Monoclinic Nb8ReWMo2 from first principles

This crystal was modelled from Nb4WMo (Cmmm) by replacing 50% of the W by Re in an ordered pattern.

Method
We optimised the atoms and lattice with plane-wave PBEsol in VASP, keeping the symmetry. For comparison we relaxed it with the machine-learned potential MACE-MPA-0.

Computing times, on virtual CPUs of a shared Intel Xeon server
Method | k-points | One run
PBEsol (VASP) | 7×6×6 | 3.3 min on 6 CPUs
r2SCAN (VASP) | 7×6×6 | 4 min on 8 CPUs
v2-sregTM (VASP) | 7×6×6 | 3.6 min on 8 CPUs
MACE-MPA-0 | n/a | under 1 s on 1 CPU
One run is the wall time to compute the 12-atom cell from scratch, at fixed geometry with those k-points, plus any analysis of its bands, orbitals and charges, which differs between methods.

The density of states is a broadened average over interpolated bands, and can be 20% or more from the value at the Fermi level itself.

Structure
data_Nb8ReWMo2
_symmetry_space_group_name_H-M 'C2/m'
_symmetry_Int_Tables_number 12
_cell_length_a 9.068
_cell_length_b 9.062
_cell_length_c 5.349
_cell_angle_alpha 90
_cell_angle_beta 115
_cell_angle_gamma 90
loop_
_atom_site_label
_atom_site_fract_x
_atom_site_fract_y
_atom_site_fract_z
Nb1 0.1679 0 0.6746
Nb2 0.3302 0 0.3237
Nb3 0.0808 0.2493 0.3232
Mo1 0.25 0.25 0
Re1 0 0 0
W1 0 0.5 0

Stability
At 0 K, MACE-MPA-0 finds no imaginary vibration in a supercell of 24 atoms.

Properties
Formation energy (eV/atom): PBEsol gives −0.134, MACE-MPA-0 gives −0.129
Volume per atom (Å³): PBEsol gives 16.60, MACE-MPA-0 gives 17.17
Bulk modulus (GPa): MACE-MPA-0 gives 231
Density of states within 0.4 eV of E_F (states/eV per atom): PBEsol gives 0.78

It has no band gap in PBEsol.